Sn2VS4Te2 (Cm)

Sn2VS4Te2 was derived from Zr2VS4Te2 (Cm; itself made from ZrS2 by substitution) by replacing Zr by Sn.

We optimised the atoms and lattice with plane-wave rev-vdW-DF2 in VASP, keeping the symmetry. We then ran r2SCAN+SOC (VASP) and MS1 (VASP) on the result. For comparison we relaxed it with r2SCAN+D3(BJ) (GPAW).

Computing times, on virtual CPUs of a shared Intel Xeon server
Method | k-points | One run
rev-vdW-DF2 (VASP) | 10×10×4 | not given
r2SCAN+SOC (VASP) | 10×10×4 | not given
MS1 (VASP) | 10×10×4 | not given
r2SCAN+D3(BJ) (GPAW) | 10×10×4 | 16 min on 8 CPUs
PBEsol+DMFT (w2dynamics) | 10×10×4 | not given
One run is the wall time to compute the 9-atom cell from scratch, at fixed geometry with those k-points, plus any analysis of its bands, orbitals and charges, which differs between methods. DMFT's k-points and times are for primitive cells, which can have fewer atoms, and one run covers its bands and all the iterations of its loop.

The formation energy's elemental references include the S8 molecule. MS1 is a meta-GGA “made simple”, with one fitted parameter. The density of states is a broadened average over interpolated bands, and can be 20% or more from the value at the Fermi level itself.

Method | Formation energy (eV/atom) | Volume per atom (Å³) | Density of states at E_F (states/eV per atom)
rev-vdW-DF2 | −0.457 | 24.40 | 0.41
r2SCAN+SOC | n/a | n/a | 0.33
MS1 | n/a | n/a | 0.30
r2SCAN+D3(BJ) | −0.505 | 24.75 | 0.31

It has no band gap in rev-vdW-DF2. Dynamical mean-field theory (PBEsol+DMFT in w2dynamics; U = 4.9 eV and J = 0.64 eV on V d; a static U of 3 eV on S p and 2 eV on Te p) describes the paramagnet at 600 K. Such results depend on U and J, and some true Mott insulators stay metals. The paramagnet is a Fermi liquid. It has a mass enhancement of 1.4 and no large unscreened d moment.

The crystal is monoclinic (Cm). Its primitive cell in POSCAR format:
Sn2VS4Te2
1.0
-3.6965 0 0
1.8482 2.0176 -6.286
0 -9.2066 -0.7555
S V Sn Te
4 1 2 2
Direct
0.7947 0.5894 0.8382
0.1968 0.3936 0.1194
0.1651 0.3301 0.5347
0.5056 0.0112 0.7888
0.3143 0.6285 0.6942
0.9989 0.9978 0.9822
0.681 0.3619 0.3155
0.4537 0.9074 0.2147
0.89 0.78 0.5123